Relaxed structures: LaPdGe2Si

The outermost plane of La on both faces of a (100) film of LaPdGe2Si was replaced by Y, Pr or Sm. The film has 25 atoms in its cell. They relaxed, at the in-plane lattice that an earlier step gave it.

A (100) film of LaPdGe2Si, about 11 Å thick (on the ordered crystal's own axes), relaxed in PBEsol:
25
Lattice="9.6908 0 0 0 4.4375 0 0 0 21.8713" pbc="T T F"
Ge 7.319 0 6.352
Ge 2.503 0 6.53
Si 8.676 2.219 6.487
Pd 1.351 2.219 6.666
La 4.914 2.219 6.74
Si 3.91 0 8.704
Pd 6.272 0 8.719
La 9.676 0 8.732
Ge 7.404 2.219 8.697
Ge 2.566 2.219 8.752
Ge 2.558 0 10.936
Ge 7.39 0 10.936
Pd 1.404 2.219 10.936
La 4.949 2.219 10.936
Si 8.714 2.219 10.936
La 9.676 0 13.139
Ge 2.566 2.219 13.12
Si 3.91 0 13.167
Pd 6.272 0 13.152
Ge 7.404 2.219 13.175
La 4.914 2.219 15.131
Pd 1.351 2.219 15.205
Ge 2.503 0 15.341
Si 8.676 2.219 15.384
Ge 7.319 0 15.519

A (100) film of LaPdGe2Si, about 11 Å thick (on the ordered crystal's own axes), relaxed in r2SCAN:
25
Lattice="9.6908 0 0 0 4.4375 0 0 0 21.8713" pbc="T T F"
Ge 7.327 0 6.272
Si 8.669 2.219 6.417
Ge 2.51 0 6.465
Pd 1.356 2.219 6.615
La 4.929 2.219 6.651
Ge 7.415 2.219 8.648
Si 3.895 0 8.667
Pd 6.268 0 8.672
La 9.681 0 8.689
Ge 2.564 2.219 8.725
Ge 2.56 0 10.936
Ge 7.369 0 10.936
Pd 1.395 2.219 10.936
La 4.963 2.219 10.936
Si 8.684 2.219 10.936
Ge 2.564 2.219 13.147
Si 3.895 0 13.204
Pd 6.268 0 13.199
La 9.681 0 13.182
Ge 7.415 2.219 13.223
La 4.929 2.219 15.22
Pd 1.356 2.219 15.256
Ge 2.51 0 15.406
Si 8.669 2.219 15.455
Ge 7.327 0 15.599

A (100) film of LaPdGe2Si, about 11 Å thick (on the ordered crystal's own axes), with Y for the outermost La, relaxed in PBEsol:
25
Lattice="9.6908 0 0 0 4.4375 0 0 0 22.1682" pbc="T T F"
Ge 7.313 0 6.477
Si 8.738 2.219 6.608
Ge 2.574 0 6.66
Pd 1.414 2.219 6.787
Y 4.838 2.219 7.103
Pd 6.258 0 8.844
Ge 7.398 2.219 8.77
Si 3.898 0 8.879
La 9.673 0 8.87
Ge 2.538 2.219 8.919
Ge 2.545 0 11.084
Ge 7.363 0 11.084
Pd 1.367 2.219 11.084
La 4.968 2.219 11.084
Si 8.669 2.219 11.084
Ge 2.538 2.219 13.249
Si 3.898 0 13.289
Pd 6.258 0 13.324
La 9.673 0 13.298
Ge 7.398 2.219 13.398
Y 4.838 2.219 15.065
Pd 1.414 2.219 15.381
Ge 2.574 0 15.509
Si 8.738 2.219 15.56
Ge 7.313 0 15.691

A (100) film of LaPdGe2Si, about 11 Å thick (on the ordered crystal's own axes), with Y for the outermost La, relaxed in r2SCAN:
25
Lattice="9.6908 0 0 0 4.4375 0 0 0 22.1682" pbc="T T F"
Ge 7.307 0 6.409
Si 8.723 2.219 6.54
Ge 2.588 0 6.605
Pd 1.415 2.219 6.739
Y 4.853 2.219 7.031
Ge 7.406 2.219 8.725
Si 3.886 0 8.844
Pd 6.254 0 8.807
La 9.679 0 8.825
Ge 2.54 2.219 8.89
Ge 2.55 0 11.084
Ge 7.352 0 11.084
Pd 1.367 2.219 11.084
La 4.98 2.219 11.084
Si 8.65 2.219 11.084
Si 3.886 0 13.324
La 9.679 0 13.343
Ge 2.54 2.219 13.278
Pd 6.254 0 13.362
Ge 7.406 2.219 13.443
Y 4.853 2.219 15.137
Pd 1.415 2.219 15.429
Ge 2.588 0 15.563
Si 8.723 2.219 15.629
Ge 7.307 0 15.76

A (100) film of LaPdGe2Si, about 11 Å thick (on the ordered crystal's own axes), with Pr for the outermost La, spin-polarized, relaxed in PBEsol:
25
Lattice="9.6908 0 0 0 4.4375 0 0 0 22.1682" pbc="T T F"
Ge 7.29 0 6.519
Ge 2.528 0 6.698
Si 8.656 2.219 6.651
Pd 1.342 2.219 6.822
Pr 4.883 2.219 6.955
Si 3.926 0 8.854
Pd 6.28 0 8.888
La 9.682 0 8.881
Ge 2.577 2.219 8.897
Ge 7.398 2.219 8.852
Ge 2.561 0 11.084
Ge 7.413 0 11.084
Pd 1.419 2.219 11.084
La 4.95 2.219 11.084
Si 8.734 2.219 11.084
Si 3.926 0 13.314
Pd 6.28 0 13.281
La 9.682 0 13.288
Ge 2.577 2.219 13.271
Ge 7.398 2.219 13.317
Pr 4.883 2.219 15.213
Pd 1.342 2.219 15.346
Ge 2.528 0 15.47
Si 8.656 2.219 15.518
Ge 7.29 0 15.649
